Relaxed structures: IrGe

In IrGe, every Ge atom was replaced by Ga, Sn or Pb. Each began in the structure of IrGe, and the atoms and the lattice relaxed within its symmetry.

IrGe (Pnma), relaxed in AM05 (VASP):
{"group": "Pnma", "cell": {"a": 5.553, "b": 3.558, "c": 6.238}, "sites": [["Ge", "4c", 0.1902, 0.25, 0.4214], ["Ir", "4c", 0.0055, 0.25, 0.7949]]}

IrGe (Pnma), relaxed in BEEF-vdW (VASP):
{"group": "Pnma", "cell": {"a": 5.634, "b": 3.63, "c": 6.335}, "sites": [["Ge", "4c", 0.1934, 0.25, 0.4204], ["Ir", "4c", 0.0027, 0.25, 0.7911]]}

IrGe (Pnma), relaxed in HISS (our DFT code):
{"group": "Pnma", "cell": {"a": 5.596, "b": 3.429, "c": 6.313}, "sites": [["Ge", "4c", 0.189, 0.25, 0.4285], ["Ir", "4c", 0.0006, 0.25, 0.7933]]}

IrGe (Pnma), relaxed in rev-vdW-DF2 (CP2K):
{"group": "Pnma", "cell": {"a": 5.582, "b": 3.681, "c": 6.302}, "sites": [["Ge", "4c", 0.1958, 0.25, 0.4164], ["Ir", "4c", 0.0005, 0.25, 0.7907]]}

IrGa (Pnma), relaxed in BEEF-vdW (VASP):
{"group": "Pnma", "cell": {"a": 5.473, "b": 4.157, "c": 5.452}, "sites": [["Ga", "4c", 0.1565, 0.25, 0.3698], ["Ir", "4c", 0.0374, 0.25, 0.8278]]}

IrGa (Pnma), relaxed in HISS (our DFT code):
{"group": "Pnma", "cell": {"a": 5.353, "b": 4.101, "c": 5.317}, "sites": [["Ga", "4c", 0.1515, 0.25, 0.3693], ["Ir", "4c", 0.0412, 0.25, 0.8318]]}

IrGa (Pnma), relaxed in HSE06 (our DFT code):
{"group": "Pnma", "cell": {"a": 5.387, "b": 4.119, "c": 5.337}, "sites": [["Ga", "4c", 0.1534, 0.25, 0.3684], ["Ir", "4c", 0.0406, 0.25, 0.8311]]}

IrSn (Cmcm), relaxed in r2SCAN (our DFT code):
{"group": "Cmcm", "cell": {"a": 4.003, "b": 6.889, "c": 5.632}, "sites": [["Ir", "4b", 0, 0.5, 0], ["Sn", "4c", 0, 0.1656, 0.75]]}

IrSn (Cmcm), relaxed in HISS (our DFT code):
{"group": "Cmcm", "cell": {"a": 3.944, "b": 6.817, "c": 5.646}, "sites": [["Ir", "4b", 0, 0.5, 0], ["Sn", "4c", 0, 0.1662, 0.75]]}

IrPb (Cmcm), relaxed in AM05 (VASP):
{"group": "Cmcm", "cell": {"a": 4.117, "b": 7.113, "c": 5.607}, "sites": [["Ir", "4b", 0, 0.5, 0], ["Pb", "4c", 0, 0.1663, 0.75]]}

IrPb (Cmcm), relaxed in HISS (our DFT code):
{"group": "Cmcm", "cell": {"a": 4.074, "b": 7.034, "c": 5.694}, "sites": [["Ir", "4b", 0, 0.5, 0], ["Pb", "4c", 0, 0.1659, 0.75]]}

IrPb (Cmcm), relaxed in rev-vdW-DF2 (CP2K):
{"group": "Cmcm", "cell": {"a": 4.3, "b": 7.446, "c": 5.512}, "sites": [["Ir", "4b", 0, 0.5, 0], ["Pb", "4c", 0, 0.1665, 0.75]]}

IrSn (Pnma), held on the lattice of IrGe, relaxed in r2SCAN (our DFT code):
{"group": "Pnma", "cell": {"a": 5.562, "b": 3.597, "c": 6.259}, "sites": [["Ir", "4c", 0.0144, 0.25, 0.8054], ["Sn", "4c", 0.1837, 0.25, 0.4169]]}

IrSn (Pnma), held on the lattice of IrGe, relaxed in PBEsol (our DFT code):
{"group": "Pnma", "cell": {"a": 5.544, "b": 3.579, "c": 6.225}, "sites": [["Ir", "4c", 0.0154, 0.25, 0.8097], ["Sn", "4c", 0.1799, 0.25, 0.4164]]}

IrSn (Pnma), held on the lattice of IrGe, relaxed in BEEF-vdW (VASP):
{"group": "Pnma", "cell": {"a": 5.634, "b": 3.63, "c": 6.335}, "sites": [["Ir", "4c", 0.0146, 0.25, 0.8069], ["Sn", "4c", 0.1824, 0.25, 0.4172]]}

IrSn (Pnma), held on the lattice of IrGe, relaxed in HISS (our DFT code):
{"group": "Pnma", "cell": {"a": 5.597, "b": 3.427, "c": 6.316}, "sites": [["Ir", "4c", 0.0119, 0.25, 0.8031], ["Sn", "4c", 0.1864, 0.25, 0.4264]]}

IrSn (Pnma), held on the lattice of IrGe, relaxed in HSE06 (our DFT code):
{"group": "Pnma", "cell": {"a": 5.611, "b": 3.456, "c": 6.338}, "sites": [["Ir", "4c", 0.0122, 0.25, 0.8032], ["Sn", "4c", 0.1867, 0.25, 0.4254]]}
